Computed properties of ScNi2Al3 (P-3m1)

This crystal was modelled from ScAl (Pm-3m) by replacing 66.7% of the Sc by Ni in an ordered pattern.

We optimised the atoms and lattice with plane-wave PBEsol in VASP, keeping the symmetry.

Computing times, on virtual CPUs of a shared server
Method | k-points | One run
PBEsol (VASP) | 9×9×7 | 82 s on 1 CPU
One run is the wall time to compute the 6-atom cell from scratch, at fixed geometry with those k-points, plus any analysis of its bands, orbitals and charges, which differs between methods.

A machine-learned potential finds that this structure, once disturbed, distorts and gains at least 29 meV per atom. The properties listed below are for a state with no moment on Ni. The plasma energy is the unscreened one, from the bands' slopes on the Fermi surface, which was sampled on a fine grid of its own, and not on the k-mesh. It is not the plasmon's energy, which is shifted by transitions between bands. Among metals that have been measured, Drude fits to optical data mostly come within 10% of such values for simple and noble metals. They are up to about 40% lower for transition metals and their compounds, and lower still for strongly correlated ones. The mean over directions is a root mean square. The product ρλ of resistivity and mean free path follows from the Fermi surface alone, which was sampled on a fine grid of its own, and not on the k-mesh. It assumes one mean free path λ for all electrons, and gives neither ρ nor λ by itself. The smaller it is, the less resistivity a thin film's or wire's surfaces add. As a guide to real films it is rough: among metals that have been measured, fits to resistivity against thickness match it for some, and are larger for most, at times tenfold. The mean over directions is a harmonic one.

Method | Formation energy (eV/atom) | Volume per atom (Å³) | Drude plasma energy (mean over directions), in eV | Resistivity times mean free path, ρλ (mean over directions), in 10⁻¹⁶ Ω m²
PBEsol | −0.535 | 14.26 | 4.87 | 11.0

It has no band gap in PBEsol, and the states at the Fermi level are mainly Ni d and Sc d.

At 0 K, PBEsol finds no imaginary vibration at the zone centre.

The crystal is trigonal (P-3m1). Its primitive cell in fractional coordinates:
a, b, c = 4.168, 4.168, 5.689 Å; α, β, γ = 90°, 90°, 60°
Al 0 0 0.8986
Al 0.3333 0.3333 0.4347
Al 0.6667 0.6667 0.6667
Ni 0.3333 0.3333 0.8898
Ni 0 0 0.4435
Sc 0.6667 0.6667 0.1667